Relaxed structures: Sr4SbBr5

Films of Sr4SbBr5 with (010) faces were cut to different thicknesses. Each has the bulk's composition, and bare surfaces. Indices refer to the conventional cell of the ordered crystal (C2/m). The in-plane lattice was held at the bulk's, and all atoms relaxed.

Sr4SbBr5 (C2/m), relaxed in PBEsol:
{"group": "C2/m", "cell": {"a": 19.38, "b": 4.59, "c": 8.837, "beta": 109.04}, "sites": [["Br", "2c", 0, 0, 0.5], ["Br", "4i", 0.1684, 0.5, 0.885], ["Br", "4i", 0.1715, 0.5, 0.3563], ["Sb", "2a", 0, 0, 0], ["Sr", "4i", 0.0034, 0.5, 0.2521], ["Sr", "4i", 0.1741, 0, 0.1335]]}

The (010) surface of Sr4SbBr5 (C2/m), 4.6 Å film, relaxed in r2SCAN:
20
Lattice="18.803 -0.0694 0 -1.2554 8.8562 0 0 0 15.295" pbc="T T F"
Br 9.402 -0.035 6.175
Br 15.817 2.287 6.339
Br 1.731 6.5 6.339
Br 3.04 2.558 6.352
Br 14.508 6.229 6.352
Sb 8.774 4.393 6.49
Sr 0.001 2.522 7.033
Sr 17.547 6.265 7.033
Sr 5.597 4.345 7.154
Sr 11.95 4.442 7.154
Sr 3.177 0.049 8.141
Sr 14.371 8.738 8.141
Sr 8.773 1.872 8.262
Sr 8.775 6.915 8.262
Sb 0 0 8.805
Br 5.734 1.835 8.943
Br 11.814 6.951 8.943
Br 11.76 2.037 8.956
Br 5.787 6.75 8.956
Br -0.628 4.428 9.12

The (010) surface of Sr4SbBr5 (C2/m), 4.6 Å film, relaxed in PBEsol:
20
Lattice="18.4921 -0.0001 0 -1.2023 8.7547 0 0 0 15.295" pbc="T T F"
Br 9.246 0 6.252
Br 15.507 2.287 6.335
Br 1.782 6.468 6.335
Br 2.99 2.535 6.353
Br 14.3 6.219 6.353
Sb 8.645 4.377 6.5
Sr -0.031 2.467 6.986
Sr 17.32 6.288 6.986
Sr 5.494 4.305 7.166
Sr 11.796 4.45 7.166
Sr 3.151 0.073 8.129
Sr 14.139 8.682 8.129
Sr 8.675 1.911 8.309
Sr 8.614 6.844 8.309
Sb 0 0 8.795
Br 5.655 1.842 8.942
Br 11.635 6.913 8.942
Br 11.63 2.091 8.96
Br -0.601 4.377 9.043
Br 5.66 6.664 8.96

The (010) surface of Sr4SbBr5 (C2/m), 4.6 Å film, relaxed in HSE06:
20
Lattice="19.0662 -0.3134 0 -1.3876 8.9261 0 0 0 15.295" pbc="T T F"
Br 9.533 -0.157 6.118
Br 16.18 2.044 6.271
Br 1.498 6.569 6.271
Br 3.064 2.632 6.402
Br 14.615 5.981 6.402
Sb 8.839 4.306 6.488
Sr 0.034 2.579 7.102
Sr 17.644 6.034 7.102
Sr 5.713 4.272 7.229
Sr 11.966 4.341 7.229
Sr 3.127 0.034 8.066
Sr 14.552 8.578 8.066
Sr 8.805 1.727 8.193
Sr 8.874 6.885 8.193
Sb 0 0 8.807
Br 5.776 1.674 8.894
Br 11.903 6.939 8.894
Br 11.725 1.949 9.024
Br 5.954 6.664 9.024
Br -0.694 4.463 9.177

The (010) surface of Sr4SbBr5 (C2/m), 6.9 Å film, relaxed in r2SCAN:
30
Lattice="18.803 -0.0694 0 -1.2554 8.8562 0 0 0 17.5901" pbc="T T F"
Br 16.514 3.139 5.819
Br 1.033 5.648 5.819
Br 3.365 1.28 6.286
Br 14.182 7.506 6.286
Sb 8.774 4.393 6.384
Sr 6.849 1.947 6.618
Sr 0.579 2.633 6.591
Sr 16.968 6.154 6.591
Sr 10.698 6.84 6.618
Br 9.402 -0.035 6.859
Sb 0 0 8.795
Br 12.642 0.351 8.795
Sr 15.663 0.441 8.795
Sr 10.378 2.844 8.795
Br 5.248 3.476 8.795
Br -0.628 4.428 8.795
Br 12.3 5.311 8.795
Sr 7.17 5.943 8.795
Sr 1.885 8.346 8.795
Br 4.906 8.436 8.795
Br 9.402 -0.035 10.731
Sr 6.849 1.947 10.972
Sr 0.579 2.633 10.999
Sr 16.968 6.154 10.999
Sr 10.698 6.84 10.972
Sb 8.774 4.393 11.206
Br 3.365 1.28 11.304
Br 14.182 7.506 11.304
Br 16.514 3.139 11.771
Br 1.033 5.648 11.771

The (010) surface of Sr4SbBr5 (C2/m), 6.9 Å film, relaxed in PBEsol:
30
Lattice="18.4921 -0.0001 0 -1.2023 8.7547 0 0 0 17.5901" pbc="T T F"
Br 16.249 3.165 5.88
Br 1.041 5.589 5.88
Br 3.333 1.246 6.343
Br 13.956 7.508 6.343
Sb 8.645 4.377 6.407
Sr 0.594 2.602 6.63
Sr 16.696 6.152 6.63
Sr 6.739 1.949 6.659
Sr 10.55 6.805 6.659
Br 9.246 0 6.884
Sb 0 0 8.795
Br 12.413 0.375 8.795
Sr 15.397 0.561 8.795
Sr 10.221 2.846 8.795
Br 5.164 3.47 8.795
Br -0.601 4.377 8.795
Br 12.126 5.285 8.795
Sr 7.068 5.908 8.795
Sr 1.893 8.193 8.795
Br 4.877 8.379 8.795
Br 9.246 0 10.706
Sr 6.739 1.949 10.931
Sr 10.55 6.805 10.931
Sr 0.594 2.602 10.96
Sr 16.696 6.152 10.96
Br 3.333 1.246 11.248
Sb 8.645 4.377 11.183
Br 13.956 7.508 11.248
Br 16.249 3.165 11.71
Br 1.041 5.589 11.71

The (010) surface of Sr4SbBr5 (C2/m), 9.2 Å film, relaxed in r2SCAN:
40
Lattice="18.803 -0.0694 0 -1.2554 8.8562 0 0 0 19.8851" pbc="T T F"
Sb 8.774 4.393 6.058
Br 3.225 1.806 6.158
Br 14.322 6.981 6.158
Br 9.402 -0.035 6.475
Br 16.371 2.949 6.504
Br 1.177 5.838 6.504
Sr 5.808 3.535 6.691
Sr 11.74 5.252 6.691
Sr 0.544 2.736 7.245
Sr 17.003 6.051 7.245
Sr 9.294 2.238 8.34
Sr 8.254 6.548 8.34
Sr 15.472 0.379 8.367
Sr 2.076 8.408 8.367
Br 12.477 2.935 8.612
Br 5.07 5.852 8.612
Sb 0 0 8.844
Br 5.971 1.423 8.869
Br 11.577 7.364 8.869
Br -0.628 4.428 9.463
Br 9.402 -0.035 10.422
Br 2.803 2.97 11.016
Sb 8.774 4.393 11.041
Br 14.745 5.816 11.016
Br 15.099 1.389 11.273
Br 2.448 7.398 11.273
Sr 18.283 2.085 11.545
Sr 12.105 3.945 11.519
Sr 5.443 4.842 11.519
Sr -0.736 6.701 11.545
Sr 8.229 1.658 12.64
Sr 9.318 7.129 12.64
Sr 2.966 0.859 13.195
Sr 14.582 7.928 13.195
Br 11.206 1.375 13.382
Br -0.628 4.428 13.41
Br 6.342 7.412 13.382
Br 5.548 2.588 13.727
Br 11.999 6.199 13.727
Sb 0 0 13.827

The (010) surface of Sr4SbBr5 (C2/m), 9.2 Å film, relaxed in PBEsol:
40
Lattice="18.4921 -0.0001 0 -1.2023 8.7547 0 0 0 19.8851" pbc="T T F"
Sb 8.645 4.377 6.109
Br 3.197 1.749 6.199
Br 14.093 7.006 6.199
Br 9.246 0 6.499
Br 16.115 2.983 6.547
Br 1.175 5.771 6.547
Sr 5.721 3.481 6.783
Sr 11.568 5.273 6.783
Sr 0.558 2.699 7.284
Sr 16.732 6.055 7.284
Sr 15.193 0.472 8.373
Sr 9.196 2.241 8.359
Sr 8.094 6.514 8.359
Sr 2.097 8.283 8.373
Br 12.328 2.937 8.619
Br 4.962 5.818 8.619
Sb 0 0 8.88
Br 5.882 1.388 8.911
Br 11.408 7.367 8.911
Br -0.601 4.377 9.466
Br 9.246 0 10.419
Br 2.763 2.99 10.974
Sb 8.645 4.377 11.005
Br 14.527 5.765 10.974
Br 14.809 1.441 11.266
Br 2.481 7.314 11.266
Sr 17.941 2.137 11.527
Sr 11.944 3.905 11.512
Sr 5.345 4.849 11.512
Sr -0.652 6.618 11.527
Sr 8.087 1.678 12.601
Sr 9.203 7.077 12.601
Sr 2.924 0.896 13.103
Sr 14.366 7.859 13.103
Br 11.022 1.394 13.338
Br 6.267 7.361 13.338
Br -0.601 4.377 13.386
Br 5.448 2.628 13.686
Br 11.842 6.126 13.686
Sb 0 0 13.776
